Relaxed structures: Zr7TiN8

One point defect at a time was put into Zr7TiN8: N vacancy (site 4 of 4); Zr vacancy (site 1 of 3); B interstitial. The perfect cell has 32 atoms. Its lattice was held, and the atoms relaxed.

A neutral N vacancy (site 4 of 4) in Zr7TiN8 (P4/mmm), 32-atom cell, relaxed in r2SCAN:
{"group": "Fmmm", "cell": {"a": 9.108, "b": 12.867, "c": 12.867}, "sites": [["N", "4a", 0, 0, 0], ["N", "8c", 0, 0.25, 0.25], ["N", "8h", 0, 0.2479, 0], ["N", "8i", 0, 0, 0.2492], ["N", "32p", 0.2485, 0.1235, 0.1279], ["Ti", "8d", 0.25, 0, 0.25], ["Zr", "8e", 0.25, 0.25, 0], ["Zr", "8f", 0.25, 0.25, 0.25], ["Zr", "8g", 0.2479, 0, 0], ["Zr", "16m", 0, 0.1235, 0.1266], ["Zr", "16m", 0, 0.1248, 0.373]]}

A neutral N vacancy (site 4 of 4) in Zr7TiN8 (P4/mmm), 32-atom cell, relaxed in PBEsol:
{"group": "Fmmm", "cell": {"a": 9.043, "b": 12.77, "c": 12.77}, "sites": [["N", "4a", 0, 0, 0], ["N", "8c", 0, 0.25, 0.25], ["N", "8h", 0, 0.2494, 0], ["N", "8i", 0, 0, 0.2499], ["N", "32p", 0.2496, 0.1227, 0.1276], ["Ti", "8d", 0.25, 0, 0.25], ["Zr", "8e", 0.25, 0.25, 0], ["Zr", "8f", 0.25, 0.25, 0.25], ["Zr", "8g", 0.2449, 0, 0], ["Zr", "16m", 0, 0.1237, 0.1263], ["Zr", "16m", 0, 0.1263, 0.3715]]}

A neutral Zr vacancy (site 1 of 3) in Zr7TiN8 (P4/mmm), 32-atom cell, relaxed in r2SCAN:
{"group": "Imm2", "cell": {"a": 9.098, "b": 9.108, "c": 9.098}, "sites": [["N", "2a", 0, 0, 0.5074], ["N", "2a", 0, 0, 0.9958], ["N", "2b", 0, 0.5, 0.4999], ["N", "2b", 0, 0.5, 0.999], ["N", "4c", 0.2425, 0.5, 0.7505], ["N", "4c", 0.25, 0.5, 0.2503], ["N", "4d", 0, 0.2504, 0.7532], ["N", "4d", 0, 0.2558, 0.2451], ["N", "8e", 0.2452, 0.2499, 0.9998], ["Ti", "4d", 0, 0.2409, 0.0067], ["Zr", "2a", 0, 0, 0.7517], ["Zr", "2b", 0, 0.5, 0.2457], ["Zr", "2b", 0, 0.5, 0.7535], ["Zr", "4c", 0.2412, 0, 0.0051], ["Zr", "4c", 0.2484, 0, 0.4966], ["Zr", "4d", 0, 0.2457, 0.4944], ["Zr", "8e", 0.2449, 0.2459, 0.2491]]}

A neutral Zr vacancy (site 1 of 3) in Zr7TiN8 (P4/mmm), 32-atom cell, relaxed in PBEsol:
{"group": "Imm2", "cell": {"a": 9.03, "b": 9.043, "c": 9.03}, "sites": [["N", "2a", 0, 0, 0.5062], ["N", "2a", 0, 0, 0.9973], ["N", "2b", 0, 0.5, 0.4998], ["N", "2b", 0, 0.5, 0.9992], ["N", "4c", 0.2439, 0.5, 0.7506], ["N", "4c", 0.25, 0.5, 0.2502], ["N", "4d", 0, 0.2503, 0.754], ["N", "4d", 0, 0.2546, 0.2442], ["N", "8e", 0.2446, 0.25, 0.9998], ["Ti", "4d", 0, 0.2411, 0.0062], ["Zr", "2a", 0, 0, 0.7518], ["Zr", "2b", 0, 0.5, 0.2463], ["Zr", "2b", 0, 0.5, 0.753], ["Zr", "4c", 0.2422, 0, 0.0046], ["Zr", "4c", 0.2485, 0, 0.4968], ["Zr", "4d", 0, 0.2461, 0.4949], ["Zr", "8e", 0.2454, 0.2462, 0.2492]]}

A neutral B interstitial in Zr7TiN8 (P4/mmm), 32-atom cell, relaxed in r2SCAN:
33
Lattice="0 6.4335 4.5538 -6.4335 0 4.5538 6.4335 0 4.5538" pbc="T T T"
N 0.148 0.065 2.594
Zr 3.146 0.048 4.484
N -1.566 1.653 4.532
N 1.567 1.651 4.528
Zr 0.03 3.283 4.533
Zr -3.194 0.058 4.551
Ti 0.009 0.062 4.62
N 5.037 0.403 5.319
Zr -1.548 5.088 6.661
N 0.025 0.05 6.768
N -3.217 0.055 6.784
Zr -4.841 1.647 6.831
Zr -1.599 1.719 6.772
Zr 1.624 1.672 6.777
N -3.168 3.336 6.778
N -0.017 3.347 6.77
N 3.209 3.306 6.815
Zr 1.602 4.903 6.793
N 3.112 0.058 6.886
Zr 4.852 1.731 6.893
Ti 0.182 0.096 8.821
Zr -3.187 3.302 9.05
Zr -0.002 3.341 9.035
N 4.787 4.656 8.951
N -1.561 4.951 9.023
B -1.544 1.608 9.086
N 1.581 1.612 9.076
Zr 3.16 3.236 9.084
N 1.594 4.92 9.074
N -4.856 4.958 9.055
Zr 1.603 4.855 11.337
N 0.019 3.288 11.363
Zr -1.601 4.887 11.354

A neutral B interstitial in Zr7TiN8 (P4/mmm), 32-atom cell, relaxed in PBEsol:
33
Lattice="0 6.3851 4.5217 -6.3851 0 4.5217 6.3851 0 4.5217" pbc="T T T"
Zr -1.574 1.717 2.338
N 0.142 0.073 2.568
Zr 3.112 0.038 4.453
Zr -3.175 0.061 4.517
N -1.551 1.641 4.507
N 1.556 1.638 4.495
Zr 0.031 3.26 4.498
Ti 0.01 0.065 4.586
N 4.997 0.388 5.293
Zr -1.539 5.04 6.622
N -3.192 0.061 6.738
N 0.026 0.053 6.723
Zr -1.586 1.701 6.718
Zr 1.609 1.663 6.731
N -3.14 3.31 6.733
N -0.017 3.318 6.726
Zr 1.591 4.868 6.744
N 3.093 0.063 6.83
Zr -4.802 1.641 6.776
N 3.186 3.281 6.762
Ti 0.184 0.071 8.762
N 4.758 4.641 8.887
B -1.528 1.583 9.029
N 1.564 1.6 9.009
Zr 3.14 3.216 9.017
Zr -3.171 3.285 8.988
Zr 0.008 3.315 8.976
N -4.814 4.916 8.99
N -1.546 4.914 8.956
N 1.57 4.885 9.006
N 0.016 3.264 11.279
Zr 1.593 4.821 11.254
Zr -1.589 4.854 11.267
